Relaxed structures from a DFT study of Ta on Dy's site in Dy2O3 (Ia-3)

They can include metastable forms and reference structures, such as a clean host or a free molecule. Learned potentials proposed many of the starting structures, and made any amorphous part.

A periodic cell (Dy63O96Ta, charge +1, atomic moments summing to 0.8 μB), relaxed in r2SCAN:
160
Lattice="-10.5989 -10.5989 0 -10.5989 0 -10.5989 0 -10.5989 -10.5989" pbc="T T T"
Dy -21.168 -21.165 -21.182
O -12.033 -11.965 -20.151
O -14.846 -14.405 -19.827
O -17.274 -16.986 -19.7
Dy -13.589 -15.898 -18.546
Dy -12.884 -10.599 -18.548
Dy -15.893 -13.248 -18.207
Dy -10.568 -7.956 -18.215
O -9.081 -9.63 -17.491
O -17.268 -14.857 -17.398
O -14.51 -11.643 -17.398
O -16.986 -19.762 -17.312
O -14.88 -17.418 -17.272
O -11.628 -12.105 -17.272
O -19.696 -17.293 -16.949
O -14.401 -14.533 -16.938
O -12.033 -9.233 -16.945
Dy -13.253 -18.215 -15.902
Dy -15.902 -15.896 -15.894
Dy -18.549 -13.593 -15.898
Dy -13.242 -12.909 -15.901
Dy -15.891 -10.6 -15.902
Dy -10.569 -10.632 -15.914
Dy -7.937 -8.299 -15.901
O -14.424 -19.844 -14.878
O -17.398 -17.28 -14.859
O -14.392 -9.225 -14.853
O -12.095 -14.527 -14.849
O -9.085 -11.977 -14.848
O -9.549 -9.107 -14.561
O -11.652 -17.403 -14.527
O -16.943 -14.404 -14.522
O -14.841 -12.098 -14.52
O -11.643 -6.793 -14.531
O -14.528 -16.952 -14.402
O -19.83 -14.855 -14.403
O -9.222 -14.852 -14.412
O -11.951 -11.628 -14.418
O -6.668 -9.563 -14.423
Dy -15.901 -18.551 -13.592
Dy -10.599 -13.249 -13.587
Dy -18.213 -15.898 -13.249
Dy -12.911 -15.898 -13.249
Dy -13.588 -10.593 -13.25
Dy -8.287 -10.6 -13.244
Dy -2.989 -10.605 -13.248
Dy -12.909 -5.299 -13.249
Dy -10.599 -18.548 -12.91
Dy -15.901 -13.245 -12.906
Dy -5.3 -13.25 -12.902
Dy -10.599 -7.948 -12.917
O -11.952 -20.168 -12.079
O -9.222 -16.945 -12.086
O -14.528 -14.844 -12.095
O -17.267 -11.635 -12.075
O -6.668 -11.64 -12.093
O -11.976 -9.547 -12.096
O -9.231 -6.343 -12.094
O -11.652 -14.393 -11.971
O -9.554 -12.091 -11.971
O -14.877 -9.108 -11.957
O -4.242 -9.1 -11.978
O -6.345 -6.793 -11.976
O -11.643 -3.805 -11.967
O -20.147 -12.091 -11.936
O -9.104 -9.222 -11.654
O -12.095 -17.27 -11.648
O -17.399 -14.517 -11.638
O -6.791 -14.532 -11.642
O -14.424 -11.953 -11.619
O -3.793 -11.973 -11.644
O -12.093 -6.672 -11.642
Dy -7.981 -18.197 -10.597
Dy -10.608 -15.888 -10.601
Dy -13.253 -13.582 -10.595
Dy -18.536 -12.899 -10.596
Dy -7.949 -12.906 -10.597
Dy -15.893 -10.61 -10.589
Dy -10.599 -10.594 -10.598
Dy -5.292 -10.597 -10.596
Dy -13.253 -8.286 -10.599
Dy -2.643 -8.289 -10.597
Dy -7.95 -7.605 -10.6
Dy -15.895 -5.307 -10.595
Dy -10.598 -5.296 -10.595
Dy -5.303 -5.302 -10.604
Dy -13.234 -2.986 -10.593
O -9.102 -14.527 -9.553
O -12.101 -11.963 -9.554
O -6.79 -9.224 -9.556
O -3.802 -6.664 -9.559
O -14.412 -6.682 -9.539
O -9.097 -3.905 -9.548
O -17.594 -9.328 -9.397
O -9.564 -17.385 -9.233
O -14.88 -14.379 -9.226
O -6.34 -12.095 -9.227
O -16.985 -12.034 -9.186
O -11.66 -9.104 -9.223
O -1.029 -9.093 -9.225
O -9.553 -6.79 -9.223
O -11.982 -14.844 -9.108
O -9.228 -11.642 -9.103
O -3.911 -9.554 -9.1
O -14.559 -9.549 -9.103
O -6.669 -6.34 -9.098
O -11.957 -4.24 -9.081
O -9.081 -0.968 -9.007
Dy -10.602 -13.246 -8.291
Dy -15.903 -7.956 -8.267
Dy -5.294 -7.949 -8.29
Dy -10.568 -2.642 -8.282
Dy -2.99 -5.3 -7.951
Dy -8.288 -15.9 -7.95
Ta -18.158 -10.599 -7.949
Dy -12.919 -10.599 -7.949
Dy -7.604 -10.599 -7.949
Dy -8.288 -5.298 -7.949
Dy -10.602 -7.952 -7.607
Dy -5.304 -2.643 -7.631
O -14.559 -11.649 -6.795
O -9.228 -9.556 -6.796
O -11.981 -6.353 -6.79
O -1.358 -6.36 -6.818
O -6.675 -4.212 -6.797
O -9.553 -14.408 -6.675
O -11.66 -12.094 -6.675
O -6.34 -9.103 -6.671
O -4.247 -6.792 -6.671
O -9.564 -3.813 -6.666
O -6.995 -1.271 -6.502
O -3.813 -3.918 -6.361
O -6.79 -11.974 -6.343
O -12.101 -9.235 -6.344
O -9.102 -6.671 -6.346
Dy -13.253 -12.911 -5.3
Dy -15.893 -10.587 -5.309
Dy -10.6 -10.604 -5.3
Dy -7.949 -8.291 -5.301
Dy -2.635 -7.613 -5.305
Dy -10.608 -5.31 -5.298
Dy -5.296 -5.292 -5.303
Dy 0 -5.302 -5.304
Dy -7.981 -3.001 -5.302
O -6.791 -6.666 -4.256
O -1.495 -3.927 -4.257
O -9.104 -11.975 -4.245
O -9.554 -9.107 -3.927
O -6.353 -3.785 -3.94
O -4.278 -1.491 -3.941
O -11.976 -11.65 -3.802
O -6.668 -9.557 -3.806
O -3.925 -6.343 -3.813
Dy -10.599 -13.25 -2.982
Dy -5.3 -7.948 -2.996
Dy -8.287 -10.598 -2.654
Dy -7.603 -5.299 -2.65
O -3.925 -4.255 -1.487
O -6.354 -6.814 -1.36
O -9.085 -9.22 -1.051

A periodic cell (Dy31O48Ta, charge -2), relaxed in r2SCAN:
80
Lattice="0 0 -10.5989 0 10.5989 0 10.5989 0 0" pbc="T T T"
Dy 7.94 2.314 -10.595
Dy 10.552 5.293 -10.582
Dy 7.97 7.615 -10.567
Dy 5.278 0.04 -10.54
Dy 2.67 8.297 -10.511
O 3.973 1.572 -9.805
O 1.426 6.658 -9.652
O 6.794 3.948 -9.563
O 9.152 9.229 -9.556
O 9.556 1.494 -9.246
O 1.028 3.802 -9.234
O 6.292 6.841 -9.217
O 1.396 9.785 -9.174
O 6.702 1.055 -9.076
O 3.904 4.317 -9.116
O 9.199 6.329 -9.097
O 4.186 9.303 -9.073
Dy 5.244 2.621 -8.311
Dy 0.162 8.026 -8.194
Dy 2.279 5.331 -7.977
Dy 7.606 5.299 -7.936
Dy 8.296 10.568 -7.949
Ta 2.615 9.969 -7.664
Dy 0.048 2.592 -7.619
Dy 5.218 7.931 -7.591
O 1.52 0.962 -6.874
O 9.232 4.184 -6.832
O 6.653 9.53 -6.81
O 6.366 3.815 -6.675
O 3.909 6.255 -6.736
O 0.883 6.612 -6.685
O 9.452 9.043 -6.675
O 4.369 1.57 -6.593
O 9.168 1.319 -6.37
O 1.508 3.86 -6.356
O 6.761 6.667 -6.343
O 3.849 9.298 -6.227
Dy 2.497 7.652 -5.478
Dy 0.15 10.428 -5.413
Dy 5.359 0.055 -5.32
Dy 2.706 2.281 -5.322
Dy 7.954 2.946 -5.338
Dy 10.584 5.209 -5.287
Dy 5.281 5.298 -5.282
Dy 7.932 8.259 -5.29
O 9.087 6.619 -4.252
O 6.835 1.37 -4.237
O 3.789 3.919 -4.237
O 1.52 9.169 -4.119
O 1.082 1.447 -3.972
O 9.51 3.744 -3.936
O 1.348 6.324 -3.859
O 4.256 6.813 -3.921
O 6.357 9.112 -3.916
O 3.963 1.028 -3.767
O 6.672 4.224 -3.8
O 9.251 9.493 -3.802
Dy 5.305 2.648 -2.968
Dy 0.005 7.917 -2.965
Dy 8.268 5.277 -2.651
Dy 2.985 5.35 -2.68
Dy 7.632 10.575 -2.655
Dy 2.333 10.58 -2.627
Dy 0.014 2.629 -2.36
Dy 5.289 7.967 -2.309
O 1.341 4.276 -1.552
O 9.226 1.058 -1.523
O 6.667 6.35 -1.495
O 6.376 1.498 -1.377
O 4.257 3.868 -1.408
O 9.521 6.779 -1.367
O 3.938 9.546 -1.433
O 1.051 9.072 -1.319
O 1.482 1.39 -1.084
O 9.087 3.902 -1.073
O 3.801 6.706 -1.015
O 6.822 9.227 -1.038
Dy 10.569 0.022 -0.06
Dy 2.649 3.025 -0.034
Dy 5.291 5.308 -0.002

A periodic cell (Dy63O96Ta, charge -1, atomic moments summing to 0.7 μB), relaxed in r2SCAN:
160
Lattice="-10.5989 -10.5989 0 -10.5989 0 -10.5989 0 -10.5989 -10.5989" pbc="T T T"
Dy -21.087 -21.072 -21.111
O -12.032 -11.949 -20.138
O -14.842 -14.402 -19.832
O -17.283 -16.947 -19.696
Ta -18.54 -20.706 -18.829
Dy -13.587 -15.9 -18.564
Dy -12.906 -10.593 -18.557
Dy -10.501 -8.006 -18.29
Dy -15.903 -13.255 -18.219
O -17.081 -19.79 -17.426
O -17.278 -14.849 -17.402
O -14.529 -11.656 -17.41
O -9.18 -9.74 -17.359
O -14.878 -17.43 -17.283
O -11.654 -12.11 -17.266
O -14.411 -14.546 -16.954
O -12.049 -9.242 -16.952
O -19.705 -17.293 -16.937
Dy -13.25 -18.216 -15.905
Dy -15.913 -15.91 -15.918
Dy -18.554 -13.593 -15.902
Dy -13.259 -12.924 -15.912
Dy -10.622 -10.644 -15.868
Dy -7.941 -8.307 -15.92
O -14.389 -19.819 -14.851
O -17.402 -17.286 -14.875
O -12.103 -14.536 -14.87
O -14.391 -9.237 -14.874
O -9.122 -12.002 -14.831
O -9.552 -9.108 -14.551
O -11.661 -17.397 -14.541
O -16.942 -14.415 -14.54
O -14.86 -12.104 -14.545
O -11.638 -6.795 -14.532
O -14.539 -16.939 -14.422
O -9.247 -14.899 -14.368
O -19.826 -14.849 -14.403
O -11.985 -11.671 -14.402
O -6.67 -9.541 -14.444
Dy -15.894 -18.557 -13.606
Dy -10.603 -13.269 -13.59
Dy -18.206 -15.9 -13.259
Dy -12.926 -15.897 -13.261
Dy -13.591 -10.601 -13.264
Dy -8.281 -10.612 -13.274
Dy -12.904 -5.296 -13.253
Dy -2.972 -10.591 -13.248
Dy -10.602 -18.541 -12.924
Dy -15.899 -13.256 -12.924
Dy -5.288 -13.255 -12.92
Dy -10.592 -7.946 -12.921
O -11.954 -20.127 -12.078
O -9.246 -16.95 -12.06
O -14.544 -14.862 -12.102
O -17.244 -11.647 -12.104
O -6.664 -11.643 -12.116
O -11.961 -9.553 -12.118
O -9.225 -6.34 -12.102
O -11.687 -14.378 -11.988
O -9.552 -12.099 -11.98
O -14.828 -9.12 -11.977
O -4.264 -9.106 -11.981
O -6.347 -6.797 -11.986
O -11.638 -3.796 -11.963
O -20.125 -12.066 -11.927
O -12.113 -17.249 -11.662
O -17.404 -14.523 -11.655
O -14.381 -11.991 -11.678
O -9.092 -9.23 -11.672
O -6.792 -14.529 -11.636
O -3.793 -11.965 -11.637
O -12.082 -6.667 -11.647
Dy -10.616 -15.857 -10.623
Dy -13.267 -13.593 -10.592
Dy -18.506 -12.892 -10.579
Dy -7.945 -12.902 -10.61
Dy -15.844 -10.659 -10.581
Dy -10.593 -10.6 -10.618
Dy -5.297 -10.598 -10.61
Dy -13.24 -8.291 -10.612
Dy -2.66 -8.276 -10.613
Dy -7.949 -7.607 -10.611
Dy -10.591 -5.286 -10.601
Dy -5.306 -5.291 -10.592
Dy -13.226 -2.967 -10.59
Dy -8.068 -18.257 -10.477
O -9.104 -14.49 -9.561
O -12.094 -11.961 -9.571
O -17.328 -9.287 -9.627
O -6.802 -9.228 -9.568
O -14.403 -6.676 -9.561
O -3.818 -6.665 -9.559
O -9.095 -3.907 -9.552
O -9.658 -17.248 -9.218
O -14.87 -14.404 -9.229
O -16.924 -12.074 -9.24
O -6.343 -12.096 -9.237
O -11.627 -9.099 -9.244
O -1.126 -9.067 -9.221
O -9.557 -6.793 -9.238
O -11.985 -14.823 -9.105
O -9.226 -11.629 -9.117
O -3.948 -9.56 -9.106
O -14.499 -9.542 -9.106
O -6.685 -6.351 -9.115
O -11.956 -4.242 -9.089
O -9.117 -0.996 -9.011
Dy -10.6 -13.239 -8.302
Dy -15.903 -7.954 -8.313
Dy -5.301 -7.945 -8.3
Dy -10.568 -2.631 -8.28
Dy -8.312 -15.894 -7.955
Dy -12.891 -10.597 -7.955
Dy -7.605 -10.598 -7.96
Dy -8.295 -5.3 -7.947
Dy -2.993 -5.292 -7.947
Dy -10.594 -7.952 -7.615
Dy -5.357 -2.601 -7.585
O -14.501 -11.632 -6.814
O -9.223 -9.559 -6.811
O -11.978 -6.352 -6.809
O -1.362 -6.346 -6.816
O -6.681 -4.303 -6.793
O -9.556 -14.401 -6.677
O -11.633 -12.092 -6.677
O -6.343 -9.106 -6.685
O -4.246 -6.808 -6.677
O -9.566 -3.819 -6.668
O -6.8 -11.974 -6.353
O -12.085 -9.226 -6.352
O -9.106 -6.681 -6.351
O -3.805 -3.927 -6.335
O -6.644 -1.534 -6.108
Dy -5.321 -0.032 -5.354
Dy -13.248 -12.905 -5.304
Dy -10.59 -10.6 -5.303
Dy -5.296 -10.598 -5.313
Dy -7.943 -8.294 -5.306
Dy -2.621 -7.617 -5.327
Dy -10.601 -5.307 -5.302
Dy -5.295 -5.309 -5.297
Dy -0.013 -5.31 -5.319
Dy -7.933 -3.025 -5.274
O -9.096 -11.973 -4.251
O -6.794 -6.692 -4.245
O -1.487 -3.918 -4.245
O -9.554 -9.096 -3.958
O -6.337 -3.859 -3.891
O -4.229 -1.487 -3.923
O -11.952 -11.638 -3.801
O -6.66 -9.565 -3.82
O -3.915 -6.362 -3.801
Dy -10.584 -13.23 -2.966
Dy -5.301 -7.958 -2.976
Dy -8.276 -10.596 -2.653
Dy -7.607 -5.342 -2.616
O -3.916 -4.25 -1.492
O -6.35 -6.828 -1.347
O -9.086 -9.195 -1.147
Dy -5.314 -5.318 -0.014

A periodic cell (Dy31O48Ta, charge -1, atomic moments summing to 0.6 μB), relaxed in r2SCAN:
80
Lattice="0 0 -10.5989 0 10.5989 0 10.5989 0 0" pbc="T T T"
Dy 0.082 0.125 -10.565
Dy 2.671 8.326 -10.596
Dy 2.538 2.942 -10.512
Dy 7.866 7.694 -10.518
Dy 5.442 10.511 -10.509
O 3.896 1.355 -9.6
O 6.774 3.95 -9.571
O 1.486 6.743 -9.558
O 9.257 9.252 -9.607
O 9.502 1.525 -9.256
O 0.944 3.934 -9.233
O 6.239 6.737 -9.22
O 6.702 1.15 -9.092
O 3.877 4.228 -9.112
O 9.187 6.397 -9.075
O 4.026 9.369 -9.083
O 1.445 9.658 -8.976
Ta 2.763 0.357 -8.257
Dy 5.313 2.681 -8.326
Dy 0.005 7.965 -8.289
Dy 2.283 5.318 -7.957
Dy 7.579 5.321 -7.957
Dy 8.259 10.546 -8.032
Dy 0.046 2.597 -7.688
Dy 5.3 8.082 -7.627
O 1.454 0.885 -6.851
O 4.05 1.368 -6.904
O 9.213 4.25 -6.827
O 3.914 6.324 -6.823
O 6.306 3.773 -6.671
O 1.025 6.777 -6.673
O 9.544 9.086 -6.688
O 6.704 9.616 -6.732
O 9.146 1.36 -6.367
O 1.482 3.883 -6.367
O 6.777 6.698 -6.354
O 3.96 9.079 -6.113
Dy 2.649 2.291 -5.322
Dy 7.964 2.977 -5.33
Dy 5.281 5.316 -5.319
Dy 10.576 5.292 -5.319
Dy 2.663 7.585 -5.297
Dy 7.936 8.302 -5.303
Dy 5.28 10.573 -5.334
Dy 10.593 10.556 -5.316
O 6.798 1.397 -4.261
O 3.787 3.903 -4.283
O 9.103 6.682 -4.257
O 1.488 9.207 -4.23
O 1.042 1.503 -4.002
O 3.929 1.068 -3.852
O 9.532 3.814 -3.946
O 4.245 6.744 -3.904
O 6.347 9.124 -3.939
O 6.659 4.267 -3.811
O 1.344 6.314 -3.775
O 9.243 9.561 -3.82
Dy 5.299 2.647 -2.979
Dy 10.595 7.955 -2.964
Dy 7.628 0.026 -2.674
Dy 2.35 10.59 -2.673
Dy 2.98 5.27 -2.632
Dy 8.26 5.34 -2.648
Dy 0.004 2.678 -2.351
Dy 5.304 7.954 -2.341
O 9.262 1.088 -1.507
O 1.344 4.267 -1.469
O 6.637 6.355 -1.485
O 3.966 9.547 -1.468
O 6.369 1.484 -1.367
O 4.222 3.778 -1.373
O 9.502 6.855 -1.366
O 1.087 9.126 -1.327
O 1.528 1.4 -1.179
O 6.833 9.223 -1.158
O 9.096 3.969 -1.073
O 3.772 6.691 -1.034
Dy 7.949 2.351 -0.027
Dy 5.258 5.288 -0.013
Dy 10.56 5.371 -0.023

A periodic cell (Dy31O48Ta, charge +2), relaxed in HSE06:
80
Lattice="0 0 -10.5989 0 10.5989 0 10.5989 0 0" pbc="T T T"
Dy 7.96 7.624 -10.595
Dy 2.672 8.31 -10.59
O 9.168 9.243 -9.552
O 6.784 3.931 -9.545
O 1.502 6.722 -9.538
O 3.607 1.246 -9.36
O 9.547 1.505 -9.228
O 1.031 3.826 -9.235
O 6.307 6.835 -9.238
O 6.645 1.055 -9.101
O 3.921 4.213 -9.101
O 9.223 6.369 -9.081
O 4.17 9.276 -9.105
O 1.543 9.705 -8.941
Dy 5.307 2.661 -8.276
Dy 0.007 7.947 -8.274
Ta 3.015 0.001 -7.952
Dy 8.293 0 -7.951
Dy 2.307 5.299 -7.952
Dy 7.609 5.3 -7.951
Dy 0.007 2.651 -7.63
Dy 5.306 7.938 -7.628
O 1.543 0.895 -6.962
O 4.17 1.323 -6.798
O 9.223 4.23 -6.822
O 3.921 6.386 -6.802
O 6.644 9.544 -6.802
O 6.307 3.764 -6.665
O 1.031 6.774 -6.668
O 9.547 9.094 -6.675
O 3.606 9.353 -6.544
O 9.168 1.356 -6.351
O 1.502 3.877 -6.365
O 6.784 6.668 -6.358
Dy 2.672 2.289 -5.314
Dy 7.96 2.975 -5.308
Dy 5.296 5.307 -5.293
Dy 10.592 5.279 -5.299
Dy 2.608 7.593 -5.301
Dy 7.955 8.273 -5.301
Dy 0.011 10.55 -5.3
Dy 5.325 10.588 -5.289
O 6.785 1.347 -4.288
O 3.792 3.911 -4.274
O 9.111 6.668 -4.254
O 1.522 9.22 -4.238
O 1.062 1.5 -3.989
O 9.546 3.789 -3.936
O 4.243 6.817 -3.939
O 6.335 9.098 -3.934
O 3.939 1.031 -3.837
O 6.669 4.247 -3.812
O 1.376 6.34 -3.816
O 9.246 9.56 -3.811
Dy 5.299 2.655 -3.001
Dy 0.005 7.941 -2.975
Dy 2.323 0 -2.652
Dy 7.617 0 -2.652
Dy 2.991 5.299 -2.652
Dy 8.285 5.299 -2.652
Dy 0.005 2.659 -2.329
Dy 5.298 7.944 -2.304
O 9.246 1.039 -1.493
O 1.376 4.259 -1.488
O 6.669 6.353 -1.492
O 3.939 9.569 -1.467
O 6.335 1.501 -1.37
O 4.243 3.782 -1.366
O 9.546 6.81 -1.368
O 1.062 9.099 -1.315
O 1.522 1.379 -1.066
O 9.111 3.931 -1.049
O 3.792 6.688 -1.029
O 6.785 9.252 -1.016
Dy 0.012 0.049 -0.003
Dy 5.325 0.011 -0.015
Dy 7.955 2.326 -0.003
Dy 2.608 3.006 -0.003
Dy 5.296 5.292 -0.011
Dy 10.592 5.32 -0.005

A periodic cell (Dy31O48Ta, charge +1, net moment 1 μB), relaxed in HSE06:
80
Lattice="0 0 -10.5989 0 10.5989 0 10.5989 0 0" pbc="T T T"
Dy 0.032 0.036 -10.583
Dy 2.616 3 -10.596
Dy 7.958 7.621 -10.592
Dy 2.664 8.303 -10.592
Dy 5.303 10.594 -10.585
O 9.154 9.242 -9.556
O 6.79 3.927 -9.547
O 1.504 6.693 -9.549
O 3.594 1.265 -9.391
O 9.55 1.507 -9.223
O 1.033 3.817 -9.232
O 6.322 6.82 -9.232
O 4.21 9.177 -9.178
O 6.652 1.052 -9.101
O 3.924 4.217 -9.097
O 9.228 6.368 -9.086
O 1.518 9.638 -8.999
Dy 5.294 2.64 -8.266
Dy 0.028 7.963 -8.287
Ta 3.034 0 -7.951
Dy 8.296 -0.001 -7.952
Dy 2.31 5.299 -7.951
Dy 7.61 5.3 -7.951
Dy 0.029 2.635 -7.616
Dy 5.295 7.959 -7.637
O 1.519 0.962 -6.904
O 9.228 4.231 -6.817
O 3.924 6.382 -6.806
O 6.652 9.548 -6.802
O 4.211 1.421 -6.725
O 6.322 3.779 -6.671
O 1.033 6.783 -6.671
O 9.551 9.093 -6.68
O 3.594 9.333 -6.513
O 1.504 3.907 -6.354
O 6.79 6.672 -6.355
O 9.153 1.357 -6.348
Dy 5.303 0.005 -5.317
Dy 2.664 2.296 -5.313
Dy 7.959 2.978 -5.31
Dy 5.298 5.309 -5.301
Dy 10.59 5.287 -5.304
Dy 2.616 7.599 -5.306
Dy 7.951 8.285 -5.303
Dy 0.031 10.563 -5.32
O 6.782 1.352 -4.287
O 3.799 3.924 -4.265
O 9.103 6.671 -4.254
O 1.516 9.218 -4.239
O 1.05 1.493 -3.968
O 9.548 3.793 -3.935
O 4.246 6.816 -3.94
O 6.333 9.103 -3.935
O 3.934 1.033 -3.823
O 6.67 4.249 -3.812
O 1.37 6.343 -3.813
O 9.242 9.565 -3.817
Dy 5.297 2.65 -2.999
Dy 0 7.95 -2.98
Dy 2.315 0 -2.652
Dy 7.609 0.001 -2.652
Dy 2.989 5.299 -2.652
Dy 8.286 5.299 -2.652
Dy 10.598 2.649 -2.324
Dy 5.295 7.949 -2.305
O 9.242 1.033 -1.486
O 1.37 4.256 -1.492
O 6.671 6.351 -1.493
O 3.934 9.567 -1.481
O 6.331 1.496 -1.368
O 4.245 3.783 -1.364
O 9.547 6.806 -1.369
O 1.049 9.106 -1.336
O 1.516 1.382 -1.066
O 9.104 3.928 -1.049
O 3.8 6.675 -1.038
O 6.782 9.247 -1.018
Dy 7.95 2.315 -0.002
Dy 5.299 5.289 -0.003
Dy 10.59 5.313 -0.001

A periodic cell (Dy31O48Ta), relaxed in HSE06:
80
Lattice="0 0 -10.5989 0 10.5989 0 10.5989 0 0" pbc="T T T"
Dy 0.076 0.103 -10.568
Dy 7.952 7.621 -10.587
Dy 2.694 8.316 -10.586
Dy 5.372 10.568 -10.597
Dy 2.549 2.937 -10.505
O 3.876 1.33 -9.604
O 6.791 3.939 -9.559
O 9.182 9.248 -9.565
O 1.507 6.736 -9.55
O 9.515 1.525 -9.245
O 0.966 3.922 -9.228
O 6.296 6.838 -9.24
O 6.7 1.05 -9.108
O 3.906 4.22 -9.094
O 9.219 6.376 -9.081
O 4.116 9.335 -9.109
O 1.488 9.661 -8.964
Dy 5.325 2.652 -8.327
Dy 0.016 7.949 -8.278
Ta 2.756 0.367 -8.243
Dy 8.321 -0.001 -7.962
Dy 7.605 5.31 -7.95
Dy 2.29 5.301 -7.949
Dy 0.089 2.586 -7.681
Dy 5.226 8.002 -7.582
O 4.05 1.327 -6.926
O 1.471 0.852 -6.843
O 9.229 4.231 -6.837
O 3.915 6.307 -6.805
O 6.695 9.556 -6.835
O 6.315 3.739 -6.673
O 1.029 6.772 -6.666
O 9.558 9.08 -6.674
O 9.177 1.348 -6.359
O 1.505 3.871 -6.358
O 6.774 6.664 -6.351
O 3.937 9.072 -6.099
Dy 5.297 10.553 -5.351
Dy 2.666 2.269 -5.324
Dy 7.978 2.962 -5.327
Dy 5.292 5.282 -5.308
Dy 10.59 5.268 -5.318
Dy 2.654 7.561 -5.269
Dy 7.946 8.271 -5.314
Dy 0.014 10.534 -5.289
O 6.82 1.362 -4.269
O 3.793 3.883 -4.273
O 9.107 6.661 -4.265
O 1.495 9.187 -4.215
O 1.061 1.489 -3.992
O 3.95 1.038 -3.864
O 9.548 3.787 -3.946
O 4.261 6.726 -3.896
O 6.363 9.104 -3.94
O 6.673 4.237 -3.816
O 1.35 6.29 -3.764
O 9.243 9.536 -3.807
Dy 5.306 2.634 -2.992
Dy 0.009 7.933 -2.966
Dy 7.632 -0.001 -2.668
Dy 8.278 5.298 -2.665
Dy 2.349 10.579 -2.676
Dy 2.994 5.251 -2.623
Dy 0.015 2.657 -2.343
Dy 5.312 7.931 -2.336
O 9.262 1.055 -1.499
O 1.362 4.241 -1.467
O 6.664 6.334 -1.495
O 3.968 9.548 -1.492
O 6.36 1.481 -1.377
O 4.247 3.764 -1.353
O 9.521 6.818 -1.375
O 1.078 9.106 -1.311
O 1.534 1.376 -1.153
O 9.108 3.944 -1.067
O 6.826 9.216 -1.058
O 3.794 6.683 -1.026
Dy 7.96 2.328 -0.023
Dy 5.275 5.288 -0.002
Dy 10.593 5.341 -0.022

A periodic cell (Dy31O48Ta, charge -1, net moment 1 μB), relaxed in HSE06:
80
Lattice="0 0 -10.5989 0 10.5989 0 10.5989 0 0" pbc="T T T"
Dy 7.951 7.629 -10.584
Dy 2.686 8.317 -10.573
Dy 5.364 10.555 -10.583
Dy 0.139 0.127 -10.509
Dy 2.529 2.917 -10.465
O 3.896 1.336 -9.656
O 6.786 3.937 -9.562
O 1.506 6.716 -9.559
O 9.164 9.254 -9.559
O 9.495 1.533 -9.234
O 0.935 3.942 -9.221
O 6.303 6.832 -9.24
O 6.693 1.051 -9.101
O 3.902 4.245 -9.102
O 9.216 6.378 -9.091
O 4.146 9.298 -9.129
O 1.459 9.587 -8.995
Ta 2.712 0.424 -8.259
Dy 5.291 2.643 -8.321
Dy 0.022 7.964 -8.285
Dy 8.315 0.001 -7.963
Dy 7.606 5.304 -7.957
Dy 2.283 5.297 -7.95
Dy 0.133 2.559 -7.693
Dy 5.222 8.007 -7.59
O 4.135 1.362 -6.857
O 1.466 0.813 -6.807
O 9.231 4.239 -6.835
O 3.911 6.307 -6.805
O 6.696 9.55 -6.834
O 6.324 3.752 -6.681
O 1.028 6.774 -6.667
O 9.553 9.078 -6.669
O 9.179 1.349 -6.357
O 6.775 6.661 -6.351
O 1.5 3.882 -6.341
O 3.941 9.069 -6.095
Dy 5.294 10.571 -5.363
Dy 2.681 2.266 -5.347
Dy 7.981 2.964 -5.339
Dy 5.29 5.277 -5.314
Dy 10.586 5.268 -5.322
Dy 2.653 7.562 -5.271
Dy 7.941 8.27 -5.312
Dy 0.009 10.538 -5.283
O 6.829 1.363 -4.268
O 3.796 3.882 -4.274
O 9.104 6.662 -4.263
O 1.494 9.185 -4.217
O 1.062 1.49 -3.996
O 3.952 1.039 -3.855
O 9.543 3.79 -3.949
O 4.26 6.723 -3.899
O 6.368 9.1 -3.937
O 6.672 4.238 -3.82
O 1.349 6.294 -3.763
O 9.242 9.529 -3.802
Dy 5.306 2.631 -2.988
Dy 0.012 7.94 -2.959
Dy 7.639 0.001 -2.659
Dy 8.274 5.299 -2.666
Dy 2.349 10.582 -2.675
Dy 2.993 5.242 -2.618
Dy 0.013 2.65 -2.345
Dy 5.309 7.933 -2.336
O 9.265 1.062 -1.494
O 1.355 4.242 -1.466
O 6.663 6.335 -1.5
O 3.966 9.543 -1.498
O 6.363 1.475 -1.379
O 4.255 3.768 -1.36
O 9.515 6.823 -1.379
O 1.082 9.115 -1.32
O 1.534 1.39 -1.182
O 9.099 3.946 -1.071
O 6.828 9.211 -1.069
O 3.792 6.677 -1.033
Dy 7.957 2.323 -0.021
Dy 5.272 5.285 -0.005
Dy 10.589 5.345 -0.026
